MgScZn (P-62m)

MgScZn was modelled from MgLaZn (P-62m) by replacing La by Sc.

How was it computed?
The geometry is from PBEsol (our DFT code, 420 eV cutoff) under symmetry constraints. Single-point runs followed with r2SCAN+SOC (VASP). Values from the machine-learned potential PET-OMat-S and r2SCAN (our DFT code) follow a separate relaxation.

Computing times, on virtual CPUs of a shared AMD EPYC server
Method | k-points | One run
PBEsol (our DFT code) | 5×5×7 | 41 s on 1 CPU
r2SCAN (our DFT code) | 5×5×7 | 28 s on 1 CPU
r2SCAN+SOC (VASP) | 5×5×7 | not given
PET-OMat-S | n/a | under 1 s on 1 CPU
One run is the wall time to compute the 9-atom cell from scratch, at fixed geometry with those k-points, plus any analysis of its bands, orbitals and charges, which differs between methods.

The cell's proportions changed by 34% as it relaxed. The density of states is a broadened average over interpolated bands, and can be 20% or more from the value at the Fermi level itself.

Where are the atoms?
The crystal is hexagonal (P-62m). Its primitive cell in fractional coordinates:
a, b, c = 7.504, 7.504, 3.561 Å; α, β, γ = 90°, 90°, 120°
Mg 0 0.2627 0.5
Mg 0.2627 0 0.5
Mg 0.7373 0.7373 0.5
Zn 0 0 0
Zn 0.6667 0.3333 0.5
Zn 0.3333 0.6667 0.5
Sc 0 0.5972 0
Sc 0.5972 0 0
Sc 0.4028 0.4028 0

What is known of its stability?
At 0 K, PBEsol finds no imaginary vibration at the zone centre, though PET-OMat-S finds a vibration that is very soft or unstable.

What does the calculation predict?
Property | PBEsol | r2SCAN+SOC | PET-OMat-S | r2SCAN
Formation energy (eV/atom) | −0.219 | n/a | −0.225 | −0.254
Volume per atom (Å³) | 19.30 | n/a | 19.94 | 19.73
Bulk modulus (GPa) | n/a | n/a | 60 | 65
Density of states at E_F (states/eV per atom) | 0.71 | 0.60 | n/a | 0.59
Shear modulus (GPa) | n/a | n/a | 31 | 40
Debye temperature from elasticity (K) | n/a | n/a | 350 | 399
Highest phonon at Γ (cm⁻¹) | 283 | n/a | 273 | 284

It has no band gap in PBEsol, and the states at the Fermi level are mainly Sc d.